Relaxed structures: Co3Ni3Cu

One point defect at a time was put into Co3Ni3Cu: Ni vacancy; Ni-on-Cu antisite. The perfect cell has 28 atoms. Its lattice was held, and the atoms relaxed.

Co3Ni3Cu (P63/m), spin-polarized, relaxed in PBEsol:
{"group": "P6_3/m", "cell": {"a": 6.513, "c": 4.014}, "sites": [["Co", "6h", 0.0968, 0.4798, 0.25], ["Cu", "2d", "1/3", "2/3", 0.75], ["Ni", "6h", 0.0452, 0.2363, 0.75]]}

A neutral Ni vacancy in Co3Ni3Cu (P63/m), 28-atom cell, spin-polarized, relaxed in PBEsol:
27
Lattice="6.5131 0 0 -3.2565 5.6405 0 0 0 8.027" pbc="T T T"
Co 2.795 0.534 1.003
Ni 0.487 1.318 1.003
Co 4.624 2.172 1.003
Co 2.342 2.958 1.003
Cu -0.033 3.768 1.003
Ni 1.887 5.378 1.003
Ni 1.396 0.234 2.986
Ni 5.605 1.069 2.997
Cu 3.255 1.879 3.009
Co 0.929 2.708 3
Co -1.399 3.489 2.997
Ni 2.803 4.309 2.997
Co 0.448 5.09 3.004
Co 2.797 0.548 5.017
Ni 0.475 1.334 5.017
Co 4.64 2.167 5.017
Co 2.326 2.943 5.017
Cu -0.003 3.763 5.017
Ni -2.342 4.574 5.017
Ni 1.863 5.39 5.017
Ni 1.396 0.234 7.048
Ni 5.605 1.069 7.037
Cu 3.255 1.879 7.025
Co 0.929 2.708 7.034
Co -1.399 3.489 7.037
Ni 2.803 4.309 7.037
Co 0.448 5.09 7.03

A neutral Ni vacancy in Co3Ni3Cu (P63/m), 28-atom cell, spin-polarized, relaxed in r2SCAN:
27
Lattice="6.5695 0 0 -3.2847 5.6893 0 0 0 8.06" pbc="T T T"
Co 2.811 0.541 1.008
Ni 0.465 1.327 1.008
Co 4.675 2.179 1.008
Co 2.375 3.002 1.008
Cu -0.027 3.798 1.008
Ni 1.913 5.407 1.008
Ni 1.402 0.255 2.999
Ni 5.642 1.055 3.004
Cu 3.283 1.895 3.022
Co 0.934 2.717 3.013
Co -1.411 3.519 3.01
Ni 2.847 4.348 3.015
Co 0.452 5.129 3.017
Co 2.818 0.559 5.038
Ni 0.448 1.35 5.038
Co 4.68 2.189 5.038
Co 2.356 2.985 5.038
Cu -0.003 3.801 5.038
Ni -2.354 4.642 5.038
Ni 1.892 5.432 5.038
Ni 1.402 0.255 7.076
Ni 5.642 1.055 7.071
Cu 3.283 1.895 7.053
Co 0.934 2.717 7.062
Co -1.411 3.519 7.065
Ni 2.847 4.348 7.06
Co 0.452 5.129 7.058

A neutral Ni-on-Cu antisite in Co3Ni3Cu (P63/m), 28-atom cell, spin-polarized, relaxed in PBEsol:
{"group": "P-6", "cell": {"a": 6.513, "c": 8.027}, "sites": [["Co", "3j", 0.1452, 0.4278, 0], ["Co", "3k", 0.1465, 0.4302, 0.5], ["Co", "6l", 0.0487, 0.8129, 0.248], ["Cu", "1b", 0, 0, 0.5], ["Cu", "2h", "1/3", "2/3", 0.2494], ["Ni", "1a", 0, 0, 0], ["Ni", "3j", 0.4291, 0.2874, 0], ["Ni", "3k", 0.4301, 0.2878, 0.5], ["Ni", "6l", 0.4758, 0.097, 0.2502]]}

A neutral Ni-on-Cu antisite in Co3Ni3Cu (P63/m), 28-atom cell, spin-polarized, relaxed in r2SCAN:
{"group": "P-6", "cell": {"a": 6.569, "c": 8.06}, "sites": [["Co", "3j", 0.1441, 0.4265, 0], ["Co", "3k", 0.146, 0.4303, 0.5], ["Co", "6l", 0.0483, 0.8127, 0.248], ["Cu", "1b", 0, 0, 0.5], ["Cu", "2h", "1/3", "2/3", 0.2491], ["Ni", "1a", 0, 0, 0], ["Ni", "3j", 0.43, 0.2846, 0], ["Ni", "3k", 0.4304, 0.2842, 0.5], ["Ni", "6l", 0.4792, 0.0973, 0.2505]]}
